Crystal record: VCr2N3 (R32)

VCr2N3 was built from VW2N3 (R32; itself made from WN by substitution) by replacing W by Cr.

PBE: plane-wave DFT (VASP), gave the structure
SevenNet-l3i5: machine-learned potential, relaxed for itself

Computing times, on virtual CPUs of a shared server
Method | k-points | One run
PBE (VASP) | 9×9×9 | 2.2 min on 1 CPU
TPSS (VASP) | 9×9×9 | 4.9 min on 1 CPU
SevenNet-l3i5 | n/a | 1.7 s on 1 CPU
One run is the wall time to compute the 6-atom cell from scratch, at fixed geometry with those k-points, plus any analysis of its bands, orbitals and charges, which differs between methods.

The properties listed below are for a state with no moment on Cr. The plasma energy is the unscreened one, from the bands' slopes on the Fermi surface, which was sampled on a fine grid of its own, and not on the k-mesh. It is not the plasmon's energy, which is shifted by transitions between bands. Among metals that have been measured, Drude fits to optical data mostly come within 10% of such values for simple and noble metals. They are up to about 40% lower for transition metals and their compounds, and lower still for strongly correlated ones. The mean over directions is a root mean square. The product ρλ of resistivity and mean free path follows from the Fermi surface alone, which was sampled on a fine grid of its own, and not on the k-mesh. It assumes one mean free path λ for all electrons, and gives neither ρ nor λ by itself. The smaller it is, the less resistivity a thin film's or wire's surfaces add. As a guide to real films it is rough: among metals that have been measured, fits to resistivity against thickness match it for some, and are larger for most, at times tenfold. The mean over directions is a harmonic one.

The crystal is trigonal (R32). Its primitive cell in JSON:
{"lattice_angstrom": [[2.3402, 1.3511, 2.6081], [-2.3402, 1.3511, 2.6081], [0.0, -2.7022, 2.6081]], "species": ["N", "N", "N", "V", "Cr", "Cr"], "fractional": [[0.1672, 0.8328, 0.5], [0.8328, 0.5, 0.1672], [0.5, 0.1672, 0.8328], [0.0, 0.0, 0.0], [0.6662, 0.6662, 0.6662], [0.3338, 0.3338, 0.3338]]}

At 0 K, SevenNet-l3i5 finds no imaginary vibration in a supercell of 48 atoms.

Property | Method and value
Formation energy (eV/atom) | PBE gives −0.751, SevenNet-l3i5 gives −0.768
Volume per atom (Å³) | PBE gives 8.25, SevenNet-l3i5 gives 8.27
Drude plasma energy (mean over directions), in eV | PBE gives 4.49
Resistivity times mean free path, ρλ (mean over directions), in 10⁻¹⁶ Ω m² | PBE gives 7.65

It has no band gap in PBE, and the states at the Fermi level are mainly Cr d.